Relaxed structures: YNiSb

Superlattices of YNiSb and LuNiSb were built with (001) interfaces. Each has n planes of Y and then n of Lu, and n was varied. Each stands free: its atoms and lattice relaxed, so the two kinds of layer share one in-plane lattice. The two pure crystals are given unstrained, in the same structure.

YNiSb (F-43m), relaxed in r2SCAN (our DFT code):
{"group": "F-43m", "cell": {"a": 6.33}, "sites": [["Ni", "4c", 0.25, 0.25, 0.25], ["Sb", "4b", 0, 0, 0.5], ["Y", "4a", 0, 0, 0]]}

YNiSb (F-43m), relaxed in LDA (GPAW):
{"group": "F-43m", "cell": {"a": 6.199}, "sites": [["Ni", "4c", 0.25, 0.25, 0.25], ["Sb", "4b", 0, 0, 0.5], ["Y", "4a", 0, 0, 0]]}

YLuNi2Sb2 (P-4m2), 1 + 1 superlattice, relaxed in PBEsol (our DFT code):
{"group": "P-4m2", "cell": {"a": 4.402, "c": 6.224}, "sites": [["Lu", "1a", 0, 0, 0], ["Ni", "2g", 0, 0.5, 0.754], ["Sb", "1b", 0.5, 0.5, 0], ["Sb", "1d", 0, 0, 0.5], ["Y", "1c", 0.5, 0.5, 0.5]]}

YLuNi2Sb2 (P-4m2), 1 + 1 superlattice, relaxed in LDA (GPAW):
{"group": "P-4m2", "cell": {"a": 4.351, "c": 6.152}, "sites": [["Lu", "1a", 0, 0, 0], ["Ni", "2g", 0, 0.5, 0.7539], ["Sb", "1b", 0.5, 0.5, 0], ["Sb", "1d", 0, 0, 0.5], ["Y", "1c", 0.5, 0.5, 0.5]]}

YLuNi2Sb2 (P-4m2), 2 + 2 superlattice, relaxed in r2SCAN (our DFT code):
{"group": "P-4m2", "cell": {"a": 4.44, "c": 12.551}, "sites": [["Lu", "2g", 0, 0.5, 0.1242], ["Ni", "1a", 0, 0, 0], ["Ni", "1d", 0, 0, 0.5], ["Ni", "2f", 0.5, 0.5, 0.2461], ["Sb", "2g", 0, 0.5, 0.3727], ["Sb", "2g", 0, 0.5, 0.8771], ["Y", "2g", 0, 0.5, 0.6257]]}

YLuNi2Sb2 (P-4m2), 2 + 2 superlattice, relaxed in PBEsol (our DFT code):
{"group": "P-4m2", "cell": {"a": 4.402, "c": 12.444}, "sites": [["Lu", "2g", 0, 0.5, 0.1243], ["Ni", "1a", 0, 0, 0], ["Ni", "1d", 0, 0, 0.5], ["Ni", "2f", 0.5, 0.5, 0.2466], ["Sb", "2g", 0, 0.5, 0.3729], ["Sb", "2g", 0, 0.5, 0.877], ["Y", "2g", 0, 0.5, 0.6256]]}

LuNiSb (F-43m), relaxed in r2SCAN (our DFT code):
{"group": "F-43m", "cell": {"a": 6.224}, "sites": [["Lu", "4a", 0, 0, 0], ["Ni", "4c", 0.25, 0.25, 0.25], ["Sb", "4b", 0, 0, 0.5]]}

LuNiSb (F-43m), relaxed in LDA (GPAW):
{"group": "F-43m", "cell": {"a": 6.105}, "sites": [["Lu", "4a", 0, 0, 0], ["Ni", "4c", 0.25, 0.25, 0.25], ["Sb", "4b", 0, 0, 0.5]]}
